Relaxed structures: In3AlP3As

One point defect at a time was put into In3AlP3As: P vacancy (site 5 of 6); P-on-As antisite (next to 3 Al and 1 In). The perfect cell has 48 atoms. Its lattice was held, and the atoms relaxed.

In3AlP3As (R3m), relaxed in r2SCAN+rVV10:
{"group": "R3m", "cell": {"a": 4.122, "c": 80.807}, "sites": [["Al", "3a", 0, 0, 0.624], ["Al", "3a", 0, 0, 0.7504], ["As", "3a", 0, 0, 0.3448], ["As", "3a", 0, 0, 0.9666], ["In", "3a", 0, 0, 0.1238], ["In", "3a", 0, 0, 0.2506], ["In", "3a", 0, 0, 0.3771], ["In", "3a", 0, 0, 0.4994], ["In", "3a", 0, 0, 0.8751], ["In", "3a", 0, 0, 0.9992], ["P", "3a", 0, 0, 0.0921], ["P", "3a", 0, 0, 0.2192], ["P", "3a", 0, 0, 0.468], ["P", "3a", 0, 0, 0.5948], ["P", "3a", 0, 0, 0.7213], ["P", "3a", 0, 0, 0.8436]]}

A neutral P vacancy (site 5 of 6) in In3AlP3As (R3m), 48-atom cell, spin-polarized, relaxed in r2SCAN:
47
Lattice="-6.2026 -3.5811 0 0 -7.1622 0.0001 2.0678 1.1933 27.0304" pbc="T T T"
In -4.117 -7.263 -0.002
In -2.075 -3.661 0.009
In -6.189 -3.644 0.007
As -4.133 -7.197 2.656
As -2.067 -3.606 2.662
As 0.001 -0.026 2.661
Al -4.134 -4.8 3.438
Al 0 -4.798 3.443
Al -2.067 -1.214 3.446
P -2.071 -8.344 5.816
P -4.138 -4.769 5.807
P -0.006 -4.767 5.811
In -4.14 -9.539 6.715
In -2.073 -5.952 6.73
In -0.004 -2.375 6.718
P -4.152 -9.492 9.272
P -2.081 -5.895 9.293
P -0.007 -2.327 9.275
In -4.145 -7.105 10.182
In -0.017 -7.101 10.184
In -2.079 -3.494 10.195
P -4.168 -7.071 12.742
P -0.01 -7.064 12.744
P -2.084 -3.409 12.758
In -4.118 -4.679 13.606
In -0.058 -4.676 13.633
In -2.089 -8.169 13.729
P -4.099 -4.656 16.157
P -0.147 -4.668 16.186
P -2.112 -8.017 16.325
In -4.193 -9.39 16.871
In -0.033 -2.227 16.874
In -2.169 -5.625 17.634
P -4.131 -2.48 19.457
P 0.014 -2.511 19.454
Al -2.064 -3.687 19.906
Al -4.238 -7.337 20.114
Al 0.52 -0.41 20.341
P -2.051 -3.801 22.332
P -4.094 -7.288 22.475
P 0.016 -0.14 22.57
In -2.069 -1.426 23.316
In -4.07 -4.923 23.432
In 0.024 -4.87 23.372
As 0.005 -4.855 26.015
As -2.06 -1.294 25.973
As -4.121 -4.857 26.053

A neutral P vacancy (site 5 of 6) in In3AlP3As (R3m), 48-atom cell, spin-polarized, relaxed in PBEsol:
47
Lattice="-6.1825 -3.5695 0 0 -7.139 0.0001 2.0611 1.1894 26.8984" pbc="T T T"
In -6.139 -3.576 0
In -2.033 -3.603 0
As -4.104 -7.152 2.632
As -2.049 -3.576 2.645
As 0.013 -0.008 2.645
Al -4.109 -4.77 3.423
Al 0.012 -4.766 3.424
Al -2.051 -1.194 3.429
P -2.069 -8.323 5.799
P -4.129 -4.759 5.793
P -0.011 -4.757 5.795
In -4.133 -9.516 6.692
In -2.073 -5.943 6.71
In -0.01 -2.375 6.695
P -4.161 -9.503 9.241
P -0.036 -2.358 9.243
P -2.105 -5.926 9.266
In -0.04 -7.118 10.148
In -4.172 -7.129 10.153
In -2.098 -3.535 10.153
P -4.228 -7.133 12.706
P -0.048 -7.114 12.699
P -2.122 -3.486 12.707
In -2.133 -8.228 13.632
In -0.126 -4.753 13.632
In -4.148 -4.748 13.559
P -4.147 -4.747 16.104
P -2.184 -8.09 16.196
P -0.271 -4.775 16.198
In -4.248 -9.454 16.782
In -0.121 -2.306 16.782
In -2.313 -5.807 17.634
P -4.04 -2.389 19.349
P 0.049 -2.444 19.349
Al -4.077 -7.169 19.862
Al -2.012 -3.59 19.864
Al 0.578 -0.333 20.225
P -3.986 -7.147 22.256
P -1.984 -3.679 22.257
P 0.078 -0.043 22.455
In 0.125 -4.742 23.197
In -2.012 -1.302 23.197
In -4.001 -4.827 23.303
As 0.055 -4.777 25.844
As -2.018 -1.229 25.843
As -4.073 -4.787 25.918
In -1.996 -5.987 26.877

A neutral P vacancy (site 5 of 6) in In3AlP3As (R3m), 48-atom cell, spin-polarized, relaxed in r2SCAN+rVV10:
47
Lattice="-6.1827 -3.5696 0 0 -7.1392 0.0001 2.0611 1.1895 26.9358" pbc="T T T"
In -6.167 -3.624 0.006
In -2.066 -3.642 0.007
As -4.119 -7.171 2.641
As 0.002 -0.023 2.65
As -2.06 -3.591 2.65
Al -4.12 -4.783 3.423
Al 0 -4.78 3.427
Al -2.061 -1.208 3.431
P -2.065 -8.317 5.796
P -4.125 -4.755 5.787
P -0.007 -4.752 5.791
In -4.128 -9.51 6.693
In -2.067 -5.934 6.712
In -0.005 -2.369 6.697
P -4.14 -9.467 9.242
P -0.009 -2.325 9.245
P -2.076 -5.882 9.267
In -4.136 -7.089 10.151
In -0.018 -7.085 10.154
In -2.075 -3.488 10.164
P -4.163 -7.062 12.703
P -0.009 -7.054 12.705
P -2.08 -3.406 12.718
In -4.103 -4.678 13.566
In -0.066 -4.676 13.598
In -2.085 -8.151 13.683
P -4.082 -4.666 16.11
P -0.17 -4.679 16.145
P -2.113 -8.003 16.266
In -4.188 -9.377 16.804
In -0.042 -2.237 16.807
In -2.181 -5.647 17.612
P -4.108 -2.459 19.384
P 0.021 -2.492 19.382
Al -2.049 -3.668 19.841
Al -4.191 -7.286 20.014
Al 0.504 -0.383 20.257
P -2.039 -3.775 22.256
P -4.067 -7.245 22.378
P 0.018 -0.122 22.489
In -2.059 -1.407 23.233
In -4.053 -4.894 23.347
In 0.037 -4.835 23.281
As 0.011 -4.829 25.915
As -2.051 -1.282 25.878
As -4.107 -4.833 25.959
In -2.039 -6.042 26.927

A neutral P-on-As antisite (next to 3 Al and 1 In) in In3AlP3As (R3m), 48-atom cell, relaxed in r2SCAN:
48
Lattice="-6.2026 -3.5811 0 0 -7.1622 0 2.0675 1.1937 27.0304" pbc="T T T"
In -4.135 -7.162 0.071
In -2.068 -3.581 0.071
In 0 0 0.128
As -4.135 -7.162 2.711
As -2.068 -3.581 2.711
P 0 0 2.712
Al 0 -4.83 3.44
Al -4.183 -4.747 3.44
Al -2.02 -1.166 3.44
P -4.141 -4.771 5.803
P 0 -4.782 5.803
P -2.061 -1.19 5.803
In -2.07 -5.967 6.687
In -4.132 -2.386 6.687
In 0 -2.391 6.687
P -2.07 -5.967 9.24
P -4.133 -2.386 9.24
P 0 -2.39 9.24
In -4.135 -7.162 10.124
In -2.068 -3.581 10.124
In 0 0 10.116
P -4.135 -7.162 12.678
P -2.067 -3.581 12.678
P 0 0 12.672
In -4.136 -4.774 13.558
In 0 -4.776 13.558
In -2.067 -1.193 13.558
P -4.135 -4.774 16.112
P 0 -4.775 16.112
P -2.068 -1.194 16.112
In -2.068 -5.968 16.997
In -4.135 -2.387 16.999
In 0 -2.388 16.997
P -2.068 -5.968 19.57
P -4.135 -2.387 19.574
P 0 -2.387 19.57
Al -4.135 -7.161 20.249
Al -2.066 -3.582 20.249
Al -0.001 -0.001 20.249
P -4.135 -7.158 22.612
P -2.063 -3.583 22.612
P -0.004 -0.002 22.612
In -4.135 -4.768 23.494
In 0.006 -4.778 23.494
In -2.073 -1.197 23.494
As -4.135 -4.762 26.123
As 0.011 -4.781 26.123
As -2.079 -1.2 26.123

A neutral P-on-As antisite (next to 3 Al and 1 In) in In3AlP3As (R3m), 48-atom cell, relaxed in PBEsol:
48
Lattice="-6.1825 -3.5695 0 0 -7.139 0 2.0608 1.1898 26.8984" pbc="T T T"
In -4.122 -7.139 0.071
In -2.061 -3.57 0.071
In 0 0 0.129
As -4.122 -7.139 2.7
As -2.061 -3.57 2.7
P 0 0 2.699
Al 0 -4.817 3.424
Al -4.172 -4.731 3.424
Al -2.011 -1.161 3.424
P -4.128 -4.756 5.784
P 0 -4.766 5.784
P -2.055 -1.187 5.784
In -2.064 -5.948 6.659
In -4.119 -2.378 6.659
In 0 -2.383 6.659
P -2.063 -5.948 9.2
P -4.119 -2.378 9.2
P 0 -2.383 9.2
In -4.122 -7.139 10.076
In -2.061 -3.57 10.076
In 0 0 10.068
P -4.121 -7.139 12.619
P -2.06 -3.569 12.619
P 0 0 12.613
In -4.122 -4.758 13.49
In 0.001 -4.761 13.49
In -2.06 -1.189 13.491
P -4.122 -4.759 16.033
P 0 -4.76 16.033
P -2.061 -1.19 16.033
In -2.061 -5.949 16.911
In -4.121 -2.38 16.914
In 0 -2.38 16.911
P -2.061 -5.949 19.472
P -4.122 -2.38 19.476
P 0 -2.38 19.472
Al -4.122 -7.138 20.14
Al -2.06 -3.57 20.14
Al -0.001 -0.001 20.14
P -4.121 -7.134 22.501
P -2.056 -3.572 22.501
P -0.004 -0.002 22.501
In -4.121 -4.752 23.373
In 0.006 -4.763 23.373
In -2.067 -1.193 23.373
As 0.011 -4.766 25.993
As -4.122 -4.746 25.993
As -2.072 -1.196 25.993

A neutral P-on-As antisite (next to 3 Al and 1 In) in In3AlP3As (R3m), 48-atom cell, relaxed in r2SCAN+rVV10:
48
Lattice="-6.1827 -3.5696 0 0 -7.1392 0 2.0609 1.1899 26.9358" pbc="T T T"
In -4.122 -7.139 0.071
In -2.061 -3.57 0.071
In 0 0 0.128
As -4.122 -7.139 2.701
As -2.061 -3.57 2.701
P 0 0 2.703
Al 0 -4.814 3.426
Al -4.169 -4.732 3.426
Al -2.014 -1.163 3.426
P -4.128 -4.756 5.784
P 0 -4.767 5.784
P -2.055 -1.186 5.784
In -2.064 -5.948 6.665
In -4.119 -2.378 6.665
In 0 -2.383 6.665
P -2.063 -5.948 9.208
P -4.119 -2.378 9.208
P 0 -2.382 9.208
In -4.122 -7.139 10.089
In -2.061 -3.57 10.089
In 0 0 10.081
P -4.122 -7.139 12.633
P -2.061 -3.57 12.633
P 0 0 12.628
In -4.123 -4.759 13.51
In 0 -4.761 13.51
In -2.06 -1.189 13.51
P -4.122 -4.759 16.055
P 0 -4.76 16.055
P -2.061 -1.19 16.055
In -2.061 -5.949 16.937
In -4.122 -2.38 16.94
In 0 -2.38 16.937
P -2.061 -5.949 19.502
P -4.122 -2.38 19.506
P 0 -2.38 19.502
Al -4.122 -7.138 20.176
Al -2.06 -3.57 20.176
Al -0.001 -0.001 20.176
P -4.122 -7.134 22.534
P -2.057 -3.572 22.534
P -0.004 -0.002 22.534
In -4.122 -4.753 23.413
In 0.006 -4.763 23.413
In -2.067 -1.193 23.413
As 0.011 -4.766 26.032
As -4.122 -4.747 26.032
As -2.072 -1.196 26.032
